Relaxed structures: GaAl2AsSb2

One point defect at a time was put into GaAl2AsSb2: Ga-on-Al antisite (site 2 of 4); Al-on-Ga antisite (next to 3 As and 1 Sb); As vacancy (next to 2 Al and 2 Ga). The perfect cell has 24 atoms. Its lattice was held, and the atoms relaxed.

A neutral Ga-on-Al antisite (site 2 of 4) in GaAl2AsSb2 (Pm), 24-atom cell, relaxed in PBE (VASP):
24
Lattice="-6.0332 4.2959 0.0026 6.0332 4.2959 -0.0026 0.0055 4.2959 -12.907" pbc="T T T"
Al -3.093 6.444 -10.949
Ga 2.961 6.444 -10.937
Sb -1.498 8.589 -10.893
Sb 4.535 8.595 -10.895
Sb -4.533 6.444 -8.676
Sb 1.5 6.444 -8.682
Ga -0.056 4.296 -8.637
Ga -0.056 8.592 -8.637
Sb -1.508 4.297 -6.388
Al -3.073 6.444 -6.428
Al 2.963 6.444 -6.433
Sb -1.508 8.59 -6.388
Sb -4.52 6.444 -4.162
Sb 1.514 6.444 -4.167
Al -0.073 4.296 -4.104
Al -0.073 8.591 -4.104
As -1.489 4.296 -2.051
As 4.544 4.296 -2.054
Ga -2.9 6.444 -2.012
Ga 3.135 6.444 -2.02
As 1.514 2.148 -0.087
Al -5.904 4.297 -0.135
Al 0.13 4.295 -0.138
As 1.509 6.444 -0.092

A neutral Al-on-Ga antisite (next to 3 As and 1 Sb) in GaAl2AsSb2 (Pm), 24-atom cell, relaxed in PBE (VASP):
24
Lattice="-6.0332 4.2959 0.0026 6.0332 4.2959 -0.0026 0.0055 4.2959 -12.907" pbc="T T T"
Al -3.086 6.444 -10.952
Al 2.948 6.444 -10.95
Sb -1.497 8.592 -10.893
Sb 4.536 8.592 -10.896
Sb -4.531 6.444 -8.679
Sb 1.502 6.444 -8.678
Ga -0.056 4.296 -8.633
Ga -0.056 8.592 -8.633
Sb -1.51 4.294 -6.386
Al -3.072 6.444 -6.431
Al 2.956 6.444 -6.427
Sb -1.51 8.594 -6.386
Sb -4.522 6.444 -4.167
Sb 1.521 6.444 -4.156
Al -0.073 4.3 -4.105
Al -0.073 8.587 -4.105
As -1.494 4.291 -2.05
As 4.54 4.301 -2.053
Ga -2.904 6.444 -2.018
Al 3.149 6.444 -2.006
As 1.51 2.148 -0.089
Al -5.905 4.293 -0.136
Al 0.128 4.298 -0.138
As 1.518 6.444 -0.1

A neutral As vacancy (next to 2 Al and 2 Ga) in GaAl2AsSb2 (Pm), 24-atom cell, spin-polarized, relaxed in PBE (VASP):
23
Lattice="-6.0332 4.2959 0.0026 6.0332 4.2959 -0.0026 0.0055 4.2959 -12.907" pbc="T T T"
Sb 4.55 8.592 -11.176
Al -3.083 6.449 -10.984
Al 2.95 6.439 -10.986
Sb -1.472 8.592 -10.811
Ga -0.06 4.296 -8.807
Sb -4.519 6.442 -8.681
Sb 1.514 6.446 -8.683
Ga -0.072 8.592 -8.446
Sb -1.49 4.296 -6.481
Al 2.972 6.437 -6.413
Al -3.061 6.45 -6.41
Sb -1.478 8.592 -6.048
Al -0.047 4.296 -4.157
Sb -4.566 6.383 -4.166
Sb 1.467 6.504 -4.169
Al -0.164 8.592 -3.448
As -1.441 4.296 -2.066
Ga -2.892 6.377 -2.059
Ga 3.141 6.511 -2.062
Al 0.087 8.592 -0.59
As 1.507 2.132 -0.132
Al 0.156 4.296 -0.111
As 1.507 6.46 -0.132
